Relaxed structures: WMo3N4

Biaxial strain was applied to WMo3N4 in the (100) plane. Positive strain is tensile. Indices refer to the conventional cell of the ordered crystal (C2/m). On the hexagonal axes of the simpler crystal in which Mo and W aren't told apart, (100) is of the type {0001}. The atoms and the rest of the lattice relaxed, so that the only stress is the imposed one.

WMo3N4 (C2/m), unstable to distortion according to a learned potential, relaxed in r2SCAN (VASP):
{"group": "C2/m", "cell": {"a": 12.406, "b": 2.853, "c": 4.952, "beta": 113.31}, "sites": [["Mo", "2d", 0, 0.5, 0.5], ["Mo", "4i", 0.2489, 0.5, 0.7324], ["N", "4i", 0.1225, 0.5, 0.285], ["N", "4i", 0.1274, 0, 0.7976], ["W", "2a", 0, 0, 0]]}

WMo3N4 (C2/m), unstable to distortion according to a learned potential, relaxed in PBEsol (VASP):
{"group": "C2/m", "cell": {"a": 12.342, "b": 2.834, "c": 4.905, "beta": 113.39}, "sites": [["Mo", "2d", 0, 0.5, 0.5], ["Mo", "4i", 0.2492, 0.5, 0.7473], ["N", "4i", 0.1243, 0.5, 0.2883], ["N", "4i", 0.1251, 0, 0.7943], ["W", "2a", 0, 0, 0]]}

WMo3N4 (C2/m), -2.4% biaxial strain in the (100) plane, relaxed in PBEsol (VASP):
{"group": "C2/m", "cell": {"a": 12.455, "b": 2.766, "c": 4.788, "beta": 112.58}, "sites": [["Mo", "2d", 0, 0.5, 0.5], ["Mo", "4i", 0.2494, 0.5, 0.7487], ["N", "4i", 0.1246, 0.5, 0.2896], ["N", "4i", 0.125, 0, 0.7937], ["W", "2a", 0, 0, 0]]}

WMo3N4 (C2/m), -1.2% biaxial strain in the (100) plane, relaxed in r2SCAN (VASP):
{"group": "C2/m", "cell": {"a": 12.467, "b": 2.819, "c": 4.891, "beta": 112.96}, "sites": [["Mo", "2d", 0, 0.5, 0.5], ["Mo", "4i", 0.249, 0.5, 0.7366], ["N", "4i", 0.1229, 0.5, 0.2862], ["N", "4i", 0.1267, 0, 0.7967], ["W", "2a", 0, 0, 0]]}

WMo3N4 (C2/m), -1.2% biaxial strain in the (100) plane, relaxed in PBEsol (VASP):
{"group": "C2/m", "cell": {"a": 12.395, "b": 2.8, "c": 4.847, "beta": 112.99}, "sites": [["Mo", "2d", 0, 0.5, 0.5], ["Mo", "4i", 0.2493, 0.5, 0.7481], ["N", "4i", 0.1245, 0.5, 0.2889], ["N", "4i", 0.1251, 0, 0.794], ["W", "2a", 0, 0, 0]]}

WMo3N4 (C2/m), +1.2% biaxial strain in the (100) plane, relaxed in r2SCAN (VASP):
{"group": "C2/m", "cell": {"a": 12.355, "b": 2.887, "c": 5.009, "beta": 113.69}, "sites": [["Mo", "2d", 0, 0.5, 0.5], ["Mo", "4i", 0.2488, 0.5, 0.73], ["N", "4i", 0.1222, 0.5, 0.2839], ["N", "4i", 0.1277, 0, 0.7983], ["W", "2a", 0, 0, 0]]}

WMo3N4 (C2/m), +1.2% biaxial strain in the (100) plane, relaxed in PBEsol (VASP):
{"group": "C2/m", "cell": {"a": 12.294, "b": 2.868, "c": 4.964, "beta": 113.76}, "sites": [["Mo", "2d", 0, 0.5, 0.5], ["Mo", "4i", 0.249, 0.5, 0.7432], ["N", "4i", 0.1237, 0.5, 0.2872], ["N", "4i", 0.1256, 0, 0.7953], ["W", "2a", 0, 0, 0]]}

WMo3N4 (C2/m), +2.4% biaxial strain in the (100) plane, relaxed in r2SCAN (VASP):
{"group": "C2/m", "cell": {"a": 12.303, "b": 2.921, "c": 5.069, "beta": 114.06}, "sites": [["Mo", "2d", 0, 0.5, 0.5], ["Mo", "4i", 0.2486, 0.5, 0.7273], ["N", "4i", 0.1219, 0.5, 0.2829], ["N", "4i", 0.1279, 0, 0.7989], ["W", "2a", 0, 0, 0]]}

WMo3N4 (C2/m), +2.4% biaxial strain in the (100) plane, relaxed in PBEsol (VASP):
{"group": "C2/m", "cell": {"a": 12.241, "b": 2.902, "c": 5.023, "beta": 114.11}, "sites": [["Mo", "2d", 0, 0.5, 0.5], ["Mo", "4i", 0.2489, 0.5, 0.7378], ["N", "4i", 0.1231, 0.5, 0.2858], ["N", "4i", 0.1263, 0, 0.7964], ["W", "2a", 0, 0, 0]]}

WMo3N4 (C2/m), +2.4% biaxial strain in the (100) plane, other dimensions held, relaxed in r2SCAN (VASP):
{"group": "C2/m", "cell": {"a": 12.456, "b": 2.921, "c": 5.069, "beta": 113.82}, "sites": [["Mo", "2d", 0, 0.5, 0.5], ["Mo", "4i", 0.2487, 0.5, 0.727], ["N", "4i", 0.122, 0.5, 0.2834], ["N", "4i", 0.1278, 0, 0.7982], ["W", "2a", 0, 0, 0]]}

WMo3N4 (C2/m), +2.4% biaxial strain in the (100) plane, other dimensions held, relaxed in PBEsol (VASP):
{"group": "C2/m", "cell": {"a": 12.389, "b": 2.902, "c": 5.023, "beta": 113.89}, "sites": [["Mo", "2d", 0, 0.5, 0.5], ["Mo", "4i", 0.249, 0.5, 0.7378], ["N", "4i", 0.1231, 0.5, 0.2863], ["N", "4i", 0.1262, 0, 0.7959], ["W", "2a", 0, 0, 0]]}
